Relaxed structures: TaW6Mo

One point defect at a time was put into TaW6Mo: W-on-Mo antisite; Mo-on-W antisite (site 3 of 3). The perfect cell has 32 atoms. Its lattice was held, and the atoms relaxed.

A neutral W-on-Mo antisite in TaW6Mo (P4/mmm), 32-atom cell, relaxed in r2SCAN:
{"group": "I4/mmm", "cell": {"a": 8.985, "c": 12.747}, "sites": [["Mo", "2a", 0, 0, 0], ["Mo", "4c", 0, 0.5, 0], ["Ta", "8f", 0.25, 0.25, 0.25], ["W", "2b", 0, 0, 0.5], ["W", "4d", 0, 0.5, 0.25], ["W", "4e", 0, 0, 0.2501], ["W", "8h", 0.2499, 0.2499, 0.5], ["W", "16n", 0, 0.2499, 0.1236], ["W", "16n", 0, 0.2502, 0.3763]]}

A neutral W-on-Mo antisite in TaW6Mo (P4/mmm), 32-atom cell, relaxed in PBEsol:
{"group": "I4/mmm", "cell": {"a": 8.938, "c": 12.685}, "sites": [["Mo", "2a", 0, 0, 0], ["Mo", "4c", 0, 0.5, 0], ["Ta", "8f", 0.25, 0.25, 0.25], ["W", "2b", 0, 0, 0.5], ["W", "4d", 0, 0.5, 0.25], ["W", "4e", 0, 0, 0.2501], ["W", "8h", 0.25, 0.25, 0.5], ["W", "16n", 0, 0.2499, 0.1237], ["W", "16n", 0, 0.2503, 0.3762]]}

A neutral Mo-on-W antisite (site 3 of 3) in TaW6Mo (P4/mmm), 32-atom cell, relaxed in r2SCAN:
32
Lattice="0 8.9847 0 -8.9847 0 0 4.4923 4.4923 6.3736" pbc="T T T"
Ta -4.492 0 0
Ta 0 0.006 0.004
W -6.739 2.246 0
W -2.246 2.246 0
Ta -4.492 4.492 0
Ta 0 4.487 0.004
W -6.739 6.738 0
W -2.245 6.738 0
W -4.492 2.246 1.611
Mo 0 2.246 1.607
W -6.737 4.493 1.612
W -2.248 4.493 1.612
W -4.492 6.738 1.611
W 0 6.738 1.611
W -6.737 8.984 1.612
W -2.248 8.984 1.612
Mo -2.245 2.246 3.185
Mo 2.245 2.246 3.185
W -4.492 4.492 3.188
W 0 4.491 3.185
Mo -2.246 6.738 3.187
Mo 2.246 6.738 3.187
W -4.492 8.985 3.188
W 0 8.986 3.185
W -2.246 4.492 4.763
W 2.246 4.492 4.763
W -4.492 6.738 4.759
W 0 6.738 4.762
W -2.246 8.985 4.763
W 2.246 8.985 4.763
W -4.492 11.231 4.763
W 0 11.231 4.763

A neutral Mo-on-W antisite (site 3 of 3) in TaW6Mo (P4/mmm), 32-atom cell, relaxed in PBEsol:
32
Lattice="0 8.9384 0 -8.9384 0 0 4.4692 4.4692 6.3426" pbc="T T T"
Ta -4.469 0 0
Ta 0 0.006 0.004
W -6.705 2.235 0.001
W -2.234 2.235 0.001
Ta -4.469 4.469 0
Ta 0 4.463 0.004
W -6.705 6.704 0
W -2.234 6.704 0
W -4.469 2.235 1.602
Mo 0 2.235 1.599
W -6.703 4.47 1.603
W -2.236 4.47 1.603
W -4.469 6.704 1.602
W 0 6.704 1.602
W -6.703 8.938 1.603
W -2.236 8.938 1.603
Mo -2.233 2.235 3.17
Mo 2.233 2.235 3.17
W -4.469 4.468 3.172
W 0 4.467 3.17
Mo -2.235 6.704 3.171
Mo 2.235 6.704 3.171
W -4.469 8.939 3.172
W 0 8.941 3.17
W -2.235 4.469 4.741
W 2.235 4.469 4.741
W -4.469 6.704 4.738
W 0 6.704 4.74
W -2.235 8.938 4.741
W 2.235 8.938 4.741
W -4.469 11.173 4.741
W 0 11.173 4.74
